Relaxed structures: In3GaTe2Se2

In In3GaTe2Se2, a fraction x of the In atoms was replaced by Al. Every composition used one cell of 8 atoms with 3 of these sites, and the atoms and the lattice relaxed.

In3GaTe2Se2 (C2), relaxed in AM05 (SIESTA):
{"group": "C2", "cell": {"a": 10.686, "b": 8.293, "c": 6.742, "beta": 129.05}, "sites": [["Ga", "2a", 0, 0.5039, 0], ["In", "2a", 0, 0.9813, 0], ["In", "2b", 0, 0.0222, 0.5], ["In", "2b", 0, 0.5123, 0.5], ["Se", "4c", 0.1649, 0.6697, 0.3914], ["Te", "4c", 0.1826, 0.3206, 0.9472]]}

AlIn2GaTe2Se2 (C2), unstable to distortion according to a learned potential, relaxed in AM05 (SIESTA):
{"group": "C2", "cell": {"a": 10.531, "b": 8.233, "c": 6.649, "beta": 128.24}, "sites": [["Al", "2a", 0, 0.9291, 0], ["Ga", "2a", 0, 0.5028, 0], ["In", "2b", 0, 0.0293, 0.5], ["In", "2b", 0, 0.5231, 0.5], ["Se", "4c", 0.1621, 0.6842, 0.3786], ["Te", "4c", 0.1841, 0.3236, 0.9406]]}

Al2InGaTe2Se2 (C2), unstable to distortion according to a learned potential, relaxed in AM05 (SIESTA):
{"group": "C2", "cell": {"a": 10.279, "b": 8.27, "c": 6.35, "beta": 127.28}, "sites": [["Al", "2b", 0, 0.4896, 0.5], ["Al", "2b", 0, 0.9438, 0.5], ["Ga", "2a", 0, 0.5052, 0], ["In", "2a", 0, 0.0175, 0], ["Se", "4c", 0.1613, 0.3411, 0.9134], ["Te", "4c", 0.1831, 0.6808, 0.4373]]}

Al3GaTe2Se2 (C2), unstable to distortion according to a learned potential, relaxed in AM05 (SIESTA):
{"group": "C2", "cell": {"a": 10.12, "b": 7.949, "c": 6.282, "beta": 127.7}, "sites": [["Al", "2a", 0, 0.0375, 0], ["Al", "2b", 0, 0.4808, 0.5], ["Al", "2b", 0, 0.9665, 0.5], ["Ga", "2a", 0, 0.5012, 0], ["Se", "4c", 0.1655, 0.3251, 0.9198], ["Te", "4c", 0.187, 0.6819, 0.4441]]}
